Relaxed structures: FeRh

In FeRh, every Fe atom was replaced by Ti, Zn or Zr. Each began in the structure of FeRh, and the atoms and the lattice relaxed within its symmetry.

TiRh (Pm-3m), unstable to distortion according to a learned potential, relaxed in PBEsol (GPAW):
{"group": "Pm-3m", "cell": {"a": 3.076}, "sites": [["Rh", "1b", 0.5, 0.5, 0.5], ["Ti", "1a", 0, 0, 0]]}

ZnRh (Pm-3m), relaxed in optB88-vdW (VASP):
{"group": "Pm-3m", "cell": {"a": 3.02}, "sites": [["Rh", "1b", 0.5, 0.5, 0.5], ["Zn", "1a", 0, 0, 0]]}

TiRh (Pm-3m), held on the lattice of FeRh, relaxed in PBEsol (GPAW):
{"group": "Pm-3m", "cell": {"a": 2.975}, "sites": [["Rh", "1b", 0.5, 0.5, 0.5], ["Ti", "1a", 0, 0, 0]]}

TiRh (Pm-3m), held on the lattice of FeRh, relaxed in optB88-vdW (VASP):
{"group": "Pm-3m", "cell": {"a": 3.0}, "sites": [["Rh", "1b", 0.5, 0.5, 0.5], ["Ti", "1a", 0, 0, 0]]}
